Relaxed structures: V3Ni2

A uniaxial stress strained V3Ni2 along [001]. Positive strain is tensile. The atoms and the rest of the lattice relaxed, so that the only stress is the imposed one.

V3Ni2 (I4/mmm), relaxed in vdW-DF3-opt1 (Quantum ESPRESSO):
{"group": "I4/mmm", "cell": {"a": 2.49, "c": 18.989}, "sites": [["Ni", "4e", 0, 0, 0.4036], ["V", "2a", 0, 0, 0], ["V", "4e", 0, 0, 0.1949]]}

V3Ni2 (I4/mmm), relaxed in BLYP (VASP):
{"group": "I4/mmm", "cell": {"a": 2.554, "c": 19.483}, "sites": [["Ni", "4e", 0, 0, 0.4036], ["V", "2a", 0, 0, 0], ["V", "4e", 0, 0, 0.1953]]}

V3Ni2 (I4/mmm), relaxed in r2SCAN+rVV10 (our DFT code):
{"group": "I4/mmm", "cell": {"a": 2.494, "c": 19.015}, "sites": [["Ni", "4e", 0, 0, 0.4037], ["V", "2a", 0, 0, 0], ["V", "4e", 0, 0, 0.1948]]}

V3Ni2 (I4/mmm), relaxed in HSE06 (our DFT code):
{"group": "I4/mmm", "cell": {"a": 2.491, "c": 19.018}, "sites": [["Ni", "4e", 0, 0, 0.4034], ["V", "2a", 0, 0, 0], ["V", "4e", 0, 0, 0.1955]]}

V3Ni2 (I4/mmm), -1% uniaxial strain along [001], relaxed in r2SCAN (our DFT code):
{"group": "I4/mmm", "cell": {"a": 2.508, "c": 18.876}, "sites": [["Ni", "4e", 0, 0, 0.4037], ["V", "2a", 0, 0, 0], ["V", "4e", 0, 0, 0.1948]]}

V3Ni2 (I4/mmm), -1% uniaxial strain along [001], relaxed in PBEsol (our DFT code):
{"group": "I4/mmm", "cell": {"a": 2.496, "c": 18.772}, "sites": [["Ni", "4e", 0, 0, 0.4036], ["V", "2a", 0, 0, 0], ["V", "4e", 0, 0, 0.1949]]}

V3Ni2 (I4/mmm), -1% uniaxial strain along [001], relaxed in vdW-DF3-opt1 (Quantum ESPRESSO):
{"group": "I4/mmm", "cell": {"a": 2.497, "c": 18.799}, "sites": [["Ni", "4e", 0, 0, 0.4036], ["V", "2a", 0, 0, 0], ["V", "4e", 0, 0, 0.1949]]}

V3Ni2 (I4/mmm), -1% uniaxial strain along [001], relaxed in BLYP (VASP):
{"group": "I4/mmm", "cell": {"a": 2.561, "c": 19.288}, "sites": [["Ni", "4e", 0, 0, 0.4035], ["V", "2a", 0, 0, 0], ["V", "4e", 0, 0, 0.1952]]}

V3Ni2 (I4/mmm), -1% uniaxial strain along [001], relaxed in r2SCAN+rVV10 (our DFT code):
{"group": "I4/mmm", "cell": {"a": 2.501, "c": 18.824}, "sites": [["Ni", "4e", 0, 0, 0.4037], ["V", "2a", 0, 0, 0], ["V", "4e", 0, 0, 0.1947]]}

V3Ni2 (I4/mmm), -1% uniaxial strain along [001], relaxed in HSE06 (our DFT code):
{"group": "I4/mmm", "cell": {"a": 2.498, "c": 18.834}, "sites": [["Ni", "4e", 0, 0, 0.4034], ["V", "2a", 0, 0, 0], ["V", "4e", 0, 0, 0.1954]]}

V3Ni2 (I4/mmm), +1% uniaxial strain along [001], relaxed in r2SCAN (our DFT code):
{"group": "I4/mmm", "cell": {"a": 2.494, "c": 19.258}, "sites": [["Ni", "4e", 0, 0, 0.4038], ["V", "2a", 0, 0, 0], ["V", "4e", 0, 0, 0.1949]]}

V3Ni2 (I4/mmm), +1% uniaxial strain along [001], relaxed in PBEsol (our DFT code):
{"group": "I4/mmm", "cell": {"a": 2.481, "c": 19.151}, "sites": [["Ni", "4e", 0, 0, 0.4037], ["V", "2a", 0, 0, 0], ["V", "4e", 0, 0, 0.195]]}

V3Ni2 (I4/mmm), +1% uniaxial strain along [001], relaxed in vdW-DF3-opt1 (Quantum ESPRESSO):
{"group": "I4/mmm", "cell": {"a": 2.483, "c": 19.179}, "sites": [["Ni", "4e", 0, 0, 0.4037], ["V", "2a", 0, 0, 0], ["V", "4e", 0, 0, 0.195]]}

V3Ni2 (I4/mmm), +1% uniaxial strain along [001], relaxed in BLYP (VASP):
{"group": "I4/mmm", "cell": {"a": 2.547, "c": 19.677}, "sites": [["Ni", "4e", 0, 0, 0.4037], ["V", "2a", 0, 0, 0], ["V", "4e", 0, 0, 0.1954]]}

V3Ni2 (I4/mmm), +1% uniaxial strain along [001], relaxed in r2SCAN+rVV10 (our DFT code):
{"group": "I4/mmm", "cell": {"a": 2.487, "c": 19.204}, "sites": [["Ni", "4e", 0, 0, 0.4038], ["V", "2a", 0, 0, 0], ["V", "4e", 0, 0, 0.1948]]}

V3Ni2 (I4/mmm), +1% uniaxial strain along [001], relaxed in HSE06 (our DFT code):
{"group": "I4/mmm", "cell": {"a": 2.485, "c": 19.214}, "sites": [["Ni", "4e", 0, 0, 0.4035], ["V", "2a", 0, 0, 0], ["V", "4e", 0, 0, 0.1955]]}

V3Ni2 (I4/mmm), +2% uniaxial strain along [001], relaxed in r2SCAN (our DFT code):
{"group": "I4/mmm", "cell": {"a": 2.487, "c": 19.448}, "sites": [["Ni", "4e", 0, 0, 0.4039], ["V", "2a", 0, 0, 0], ["V", "4e", 0, 0, 0.1949]]}

V3Ni2 (I4/mmm), +2% uniaxial strain along [001], relaxed in PBEsol (our DFT code):
{"group": "I4/mmm", "cell": {"a": 2.475, "c": 19.34}, "sites": [["Ni", "4e", 0, 0, 0.4038], ["V", "2a", 0, 0, 0], ["V", "4e", 0, 0, 0.195]]}

V3Ni2 (I4/mmm), +2% uniaxial strain along [001], relaxed in vdW-DF3-opt1 (Quantum ESPRESSO):
{"group": "I4/mmm", "cell": {"a": 2.476, "c": 19.369}, "sites": [["Ni", "4e", 0, 0, 0.4038], ["V", "2a", 0, 0, 0], ["V", "4e", 0, 0, 0.195]]}

V3Ni2 (I4/mmm), +2% uniaxial strain along [001], relaxed in BLYP (VASP):
{"group": "I4/mmm", "cell": {"a": 2.54, "c": 19.872}, "sites": [["Ni", "4e", 0, 0, 0.4037], ["V", "2a", 0, 0, 0], ["V", "4e", 0, 0, 0.1955]]}

V3Ni2 (I4/mmm), +2% uniaxial strain along [001], relaxed in r2SCAN+rVV10 (our DFT code):
{"group": "I4/mmm", "cell": {"a": 2.48, "c": 19.394}, "sites": [["Ni", "4e", 0, 0, 0.4039], ["V", "2a", 0, 0, 0], ["V", "4e", 0, 0, 0.1949]]}

V3Ni2 (I4/mmm), +2% uniaxial strain along [001], relaxed in HSE06 (our DFT code):
{"group": "I4/mmm", "cell": {"a": 2.477, "c": 19.405}, "sites": [["Ni", "4e", 0, 0, 0.4036], ["V", "2a", 0, 0, 0], ["V", "4e", 0, 0, 0.1956]]}

V3Ni2 (I4/mmm), +2% uniaxial strain along [001], other dimensions held, relaxed in r2SCAN (our DFT code):
{"group": "I4/mmm", "cell": {"a": 2.501, "c": 19.448}, "sites": [["Ni", "4e", 0, 0, 0.4039], ["V", "2a", 0, 0, 0], ["V", "4e", 0, 0, 0.1949]]}

V3Ni2 (I4/mmm), +2% uniaxial strain along [001], other dimensions held, relaxed in PBEsol (our DFT code):
{"group": "I4/mmm", "cell": {"a": 2.488, "c": 19.34}, "sites": [["Ni", "4e", 0, 0, 0.4038], ["V", "2a", 0, 0, 0], ["V", "4e", 0, 0, 0.195]]}

V3Ni2 (I4/mmm), +2% uniaxial strain along [001], other dimensions held, relaxed in vdW-DF3-opt1 (Quantum ESPRESSO):
{"group": "I4/mmm", "cell": {"a": 2.49, "c": 19.369}, "sites": [["Ni", "4e", 0, 0, 0.4038], ["V", "2a", 0, 0, 0], ["V", "4e", 0, 0, 0.195]]}

V3Ni2 (I4/mmm), +2% uniaxial strain along [001], other dimensions held, relaxed in BLYP (VASP):
{"group": "I4/mmm", "cell": {"a": 2.554, "c": 19.872}, "sites": [["Ni", "4e", 0, 0, 0.4038], ["V", "2a", 0, 0, 0], ["V", "4e", 0, 0, 0.1954]]}

V3Ni2 (I4/mmm), +2% uniaxial strain along [001], other dimensions held, relaxed in r2SCAN+rVV10 (our DFT code):
{"group": "I4/mmm", "cell": {"a": 2.494, "c": 19.394}, "sites": [["Ni", "4e", 0, 0, 0.4039], ["V", "2a", 0, 0, 0], ["V", "4e", 0, 0, 0.1949]]}

V3Ni2 (I4/mmm), +2% uniaxial strain along [001], other dimensions held, relaxed in HSE06 (our DFT code):
{"group": "I4/mmm", "cell": {"a": 2.491, "c": 19.405}, "sites": [["Ni", "4e", 0, 0, 0.4036], ["V", "2a", 0, 0, 0], ["V", "4e", 0, 0, 0.1956]]}
